Relaxed structures: TiMo3S6Se2

Biaxial strain was applied to a sheet of TiMo3S6Se2 in its plane. Positive strain is tensile. Only the atoms relaxed in the strained cells.

A sheet of TiMo3S6Se2, relaxed in PBE (GPAW):
12
Lattice="6.5366 -0.0006 0 -3.2628 5.6641 0 0 0 16.2218" pbc="T T F"
S 4.9 0.946 6.478
S -0.007 3.782 6.504
S 1.636 0.932 6.555
S 3.283 3.781 6.555
Mo 6.503 0.019 8.042
Mo -1.605 2.824 8.035
Ti 1.624 2.839 8.027
Mo 0.025 5.645 8.035
S 4.901 0.945 9.579
S -0.001 3.778 9.561
Se 1.639 0.94 9.734
Se 3.277 3.774 9.734

A sheet of TiMo3S6Se2, +1% biaxial strain in its plane, relaxed in PBE (GPAW):
12
Lattice="6.602 -0.0001 0 -3.2949 5.721 0 0 0 16.2218" pbc="T T F"
S 4.948 0.956 6.494
S -0.011 3.823 6.512
S 1.653 0.937 6.568
S 3.32 3.821 6.568
Mo 6.575 0.015 8.041
Mo -1.621 2.858 8.035
Ti 1.636 2.87 8.024
Mo 0.022 5.699 8.035
S 4.95 0.955 9.563
S -0.002 3.818 9.552
Se 1.656 0.946 9.724
Se 3.314 3.814 9.724

A sheet of TiMo3S6Se2, +2% biaxial strain in its plane, relaxed in PBE (GPAW):
12
Lattice="6.6673 -0.0001 0 -3.3276 5.7776 0 0 0 16.2218" pbc="T T F"
S 4.998 0.965 6.509
S -0.015 3.863 6.521
S 1.669 0.943 6.58
S 3.356 3.86 6.58
Mo 6.646 0.012 8.041
Mo -1.637 2.891 8.034
Ti 1.651 2.9 8.022
Mo 0.018 5.753 8.034
S 5 0.964 9.547
S -0.005 3.857 9.542
Se 1.672 0.952 9.715
Se 3.349 3.853 9.715

A sheet of TiMo3S6Se2, +3% biaxial strain in its plane, relaxed in PBE (GPAW):
12
Lattice="6.7327 -0.0001 0 -3.3602 5.8343 0 0 0 16.2218" pbc="T T F"
S 5.047 0.974 6.522
S -0.019 3.903 6.53
S 1.686 0.949 6.592
S 3.392 3.9 6.592
Mo 6.716 0.009 8.04
Mo -1.654 2.922 8.034
Ti 1.666 2.929 8.02
Mo 0.015 5.809 8.034
S 5.049 0.973 9.534
S -0.008 3.897 9.532
Se 1.689 0.958 9.705
Se 3.385 3.893 9.705
